Relaxed structures: PbSnSSe

In PbSnSSe, one Se atom in 8 was replaced by P, Br or Te. All runs used one cell of 32 atoms, in which the atoms and the lattice relaxed.

PbSnSSe (P21/m), relaxed in r2SCAN (our DFT code):
{"group": "P2_1/m", "cell": {"a": 7.415, "b": 4.248, "c": 7.481, "beta": 110.56}, "sites": [["Pb", "2e", 0.0066, 0.75, 0.2501], ["S", "2e", 0.2728, 0.25, 0.4854], ["Se", "2e", 0.2466, 0.75, 0.0169], ["Sn", "2e", 0.4923, 0.25, 0.2695]]}

PbSnSSe (P21/m), relaxed in AM05 (VASP):
{"group": "P2_1/m", "cell": {"a": 7.268, "b": 4.19, "c": 7.277, "beta": 109.67}, "sites": [["Pb", "2e", 0.2563, 0.75, 0.0042], ["S", "2e", 0.4977, 0.25, 0.2659], ["Se", "2e", 0.007, 0.75, 0.2538], ["Sn", "2e", 0.2647, 0.25, 0.4994]]}

P substituting for Se in PbSnSSe (P21/m), 1 in 8, relaxed in r2SCAN (our DFT code):
32
Lattice="4.863 0 6.9166 2.4347 -8.4301 -6.9189 2.4347 8.4301 -6.9189" pbc="T T T"
Pb 4.259 1.068 -12.059
S 5.549 -1.048 -10.355
Sn 6.756 1.032 -8.8
Pb 3.083 3.213 -8.635
Se 7.877 -1.055 -6.934
Se 4.257 1.069 -6.883
P 4.34 5.269 -6.913
Se 4.275 -3.161 -6.843
Sn 5.402 3.292 -5.265
Pb 1.873 -3.161 -5.151
Pb 1.894 5.269 -5.224
Sn 5.491 -5.247 -5.057
Sn 5.491 -1.075 -5.057
Pb 1.824 1.04 -5.14
S 6.654 -3.161 -3.518
S 6.536 5.269 -3.471
S 3.137 -5.281 -3.418
S 3.137 -1.042 -3.418
S 6.593 0.987 -3.42
S 3.114 3.155 -3.436
Sn 4.321 1.076 -1.881
Sn 4.296 5.269 -1.858
Pb 7.911 -5.259 -1.806
Pb 7.911 -1.064 -1.806
Sn 4.131 -3.161 -1.679
Pb 0.648 -1.106 -1.717
Se 5.42 -5.253 0.001
Se 5.42 -1.07 0.001
Se 1.823 1.039 0.036
Se 5.443 3.163 -0.015
Sn 2.967 -1.185 1.654
S 4.158 1.12 3.499

P substituting for Se in PbSnSSe (P21/m), 1 in 8, relaxed in PBEsol (our DFT code):
32
Lattice="4.7994 0 6.83 2.403 -8.3263 -6.8324 2.403 8.3263 -6.8324" pbc="T T T"
Pb 4.19 1.06 -11.879
S 5.476 -1.04 -10.232
Sn 6.638 1.018 -8.649
Pb 3.049 3.193 -8.525
Se 7.758 -1.036 -6.852
Se 4.25 -3.122 -6.808
Se 4.242 1.044 -6.813
P 4.275 5.204 -6.817
Sn 5.343 3.233 -5.156
Pb 1.823 -3.122 -5.069
Pb 1.889 5.204 -5.139
Sn 5.418 -5.202 -5.005
Sn 5.418 -1.043 -5.005
Pb 1.787 1.022 -5.047
S 6.545 -3.122 -3.453
S 3.077 -5.207 -3.387
S 3.077 -1.038 -3.387
S 6.526 1.018 -3.427
S 3.073 3.122 -3.4
S 6.513 5.204 -3.45
Pb 7.793 -5.198 -1.796
Pb 7.793 -1.046 -1.796
Sn 4.235 1.063 -1.816
Sn 4.205 5.204 -1.786
Sn 4.091 -3.122 -1.68
Pb 0.646 -1.111 -1.692
Se 5.35 -5.201 -0.017
Se 5.35 -1.044 -0.017
Se 1.839 1.038 0.019
Se 5.355 3.118 -0.019
Sn 2.94 -1.151 1.676
S 4.123 1.064 3.406

Br substituting for Se in PbSnSSe (P21/m), 1 in 8, relaxed in r2SCAN (our DFT code) (doubtful: the cells may differ in a second way, such as a distortion that only some of them made, so their differences needn't come from the stated change):
32
Lattice="5.039 0 6.9168 2.477 -8.5148 -6.8864 2.477 8.5148 -6.8864" pbc="T T T"
S 5.832 -1.032 -10.271
Sn 6.8 1.093 -8.685
Se 4.385 -3.193 -6.89
Se 8.178 -1.085 -6.854
Br 4.274 5.322 -6.892
Se 4.402 1.052 -6.844
Sn 5.501 -5.334 -5.105
Sn 5.501 -1.052 -5.105
Pb 9.357 1.047 -5.137
Sn 5.599 3.062 -4.951
S 6.755 1.11 -3.472
S 3.344 -5.329 -3.408
S 6.768 -3.193 -3.388
S 3.344 -1.057 -3.408
S 3.356 3.161 -3.384
S 6.824 5.322 -3.393
Sn 4.494 -3.193 -1.919
Sn 4.323 1.036 -1.798
Pb 7.997 3.127 -1.817
Sn 4.393 5.322 -1.841
Pb 8.101 -5.309 -1.691
Pb 8.101 -1.078 -1.691
Se 5.726 -5.322 0.023
Se 5.726 -1.064 0.023
Se 1.925 1.077 0.043
Se 5.702 3.213 0.032
Pb 6.88 1.081 1.75
Pb 6.82 -3.193 1.779
Pb 6.717 5.322 1.845
Sn 3.122 -0.933 1.936
S 4.278 1.019 3.415
Pb 5.52 -0.999 5.069

Br substituting for Se in PbSnSSe (P21/m), 1 in 8, relaxed in PBEsol (our DFT code):
32
Lattice="4.8922 0 6.8252 2.439 -8.4178 -6.8201 2.439 8.4178 -6.8201" pbc="T T T"
Pb 4.286 1.038 -11.893
S 5.592 -1.054 -10.205
Sn 6.69 1.074 -8.572
Se 4.316 -3.157 -6.809
Se 7.912 -1.056 -6.83
Se 4.326 1.054 -6.801
Br 4.27 5.261 -6.817
Sn 5.448 -5.26 -5.069
Sn 5.448 -1.054 -5.069
Pb 1.847 1.067 -5.073
Pb 1.81 -3.157 -5.046
Sn 5.526 3.053 -4.941
S 3.153 -5.253 -3.394
S 6.64 -3.157 -3.416
S 3.153 -1.061 -3.394
S 6.643 1.065 -3.443
S 3.153 3.158 -3.385
S 6.659 5.261 -3.414
Sn 4.381 -3.157 -1.871
Sn 4.251 1.031 -1.752
Pb 7.867 3.085 -1.836
Sn 4.292 5.261 -1.799
Pb 7.949 -5.259 -1.726
Pb 7.949 -1.054 -1.726
Se 5.476 -5.265 -0.015
Se 5.476 -1.049 -0.015
Se 1.888 1.05 0.019
Se 5.473 3.161 -0.01
Pb 6.621 5.261 1.847
Sn 3.087 -0.949 1.879
S 4.204 1.04 3.377
Pb 5.428 -0.98 4.984

Te substituting for Se in PbSnSSe (P21/m), 1 in 8, relaxed in r2SCAN (our DFT code) (doubtful: the cells may differ in a second way, such as a distortion that only some of them made, so their differences needn't come from the stated change):
32
Lattice="4.9997 0 7.0507 2.5342 -8.5024 -7.075 2.5342 8.5024 -7.075" pbc="T T T"
S 6.007 -1.067 -10.639
Sn 6.983 1.114 -9.078
Se 8.31 -1.044 -7.113
Te 4.492 5.314 -7.02
Se 4.331 -3.188 -6.89
Se 4.362 1.051 -6.842
Pb 9.406 1.062 -5.393
Sn 5.5 -5.305 -5.284
Sn 5.5 -1.072 -5.284
Sn 5.553 3.066 -5.221
S 3.473 3.192 -3.564
S 3.46 -5.273 -3.549
S 3.46 -1.104 -3.549
S 6.884 -3.188 -3.411
S 6.705 0.979 -3.379
S 6.774 5.314 -3.34
Sn 4.515 -3.188 -2.037
Sn 4.448 1.012 -2.003
Sn 4.459 5.314 -2.043
Pb 8.045 -5.284 -1.865
Pb 8.045 -1.092 -1.865
Pb 7.983 3.159 -1.889
Se 5.79 -5.322 -0.056
Se 5.79 -1.054 -0.056
Se 5.776 3.169 -0.038
Se 1.827 1.074 0.233
Pb 6.864 -3.188 1.678
Pb 6.872 1.064 1.682
Pb 6.832 5.314 1.693
Sn 3.019 -0.94 1.854
S 4.171 1.147 3.696
Pb 5.449 -1.034 5.186

Te substituting for Se in PbSnSSe (P21/m), 1 in 8, relaxed in PBEsol (our DFT code):
32
Lattice="4.8486 0 6.8411 2.4407 -8.3994 -6.8527 2.4407 8.3994 -6.8527" pbc="T T T"
Pb 4.286 1.041 -11.945
S 5.604 -1.044 -10.292
Sn 6.708 1.078 -8.645
Se 7.893 -1.045 -6.911
Se 4.278 -3.15 -6.817
Se 4.284 1.051 -6.811
Te 4.309 5.25 -6.846
Sn 5.436 -5.244 -5.06
Pb 1.826 -3.15 -5.073
Sn 5.436 -1.056 -5.06
Pb 1.846 1.059 -5.092
Sn 5.469 3.083 -4.988
S 3.159 -5.241 -3.445
S 6.607 -3.15 -3.449
S 3.159 -1.059 -3.445
S 6.566 0.96 -3.434
S 3.163 3.144 -3.439
S 6.582 5.25 -3.428
Sn 4.344 -3.15 -1.859
Pb 7.896 -5.234 -1.754
Pb 7.896 -1.066 -1.754
Sn 4.268 1.022 -1.793
Pb 7.842 3.083 -1.827
Sn 4.282 5.25 -1.81
Se 5.459 -5.249 -0.052
Se 5.459 -1.05 -0.052
Se 5.452 3.145 -0.058
Se 1.843 1.049 0.042
Pb 6.627 5.25 1.8
Sn 3.028 -0.983 1.865
S 4.125 1.14 3.419
Pb 5.401 -0.983 5.026

Te substituting for Se in PbSnSSe (P21/m), 1 in 8, relaxed in AM05 (VASP):
32
Lattice="4.8562 0 6.8599 2.4539 -8.4148 -6.8783 2.4539 8.4148 -6.8783" pbc="T T T"
Pb 4.31 1.043 -12.007
S 5.652 -1.046 -10.337
Sn 6.744 1.084 -8.701
Se 7.938 -1.045 -6.944
Te 4.335 5.259 -6.867
Se 4.28 -3.156 -6.819
Se 4.294 1.054 -6.821
Sn 5.436 -5.252 -5.078
Pb 1.842 -3.156 -5.115
Sn 5.436 -1.059 -5.078
Pb 1.856 1.06 -5.129
Sn 5.469 3.081 -5.007
S 3.195 -5.248 -3.462
S 6.634 -3.156 -3.452
S 3.195 -1.063 -3.462
S 3.198 3.149 -3.459
S 6.576 0.962 -3.428
S 6.586 5.259 -3.418
Sn 4.364 -3.156 -1.883
Pb 7.905 -5.241 -1.764
Pb 7.905 -1.07 -1.764
Sn 4.29 1.02 -1.823
Pb 7.849 3.091 -1.833
Sn 4.313 5.259 -1.849
Se 5.492 -5.259 -0.06
Se 5.492 -1.052 -0.06
Se 5.484 3.149 -0.065
Se 1.84 1.05 0.058
Pb 6.642 5.259 1.776
Sn 3.015 -0.977 1.871
S 4.122 1.142 3.45
Pb 5.395 -0.987 5.045
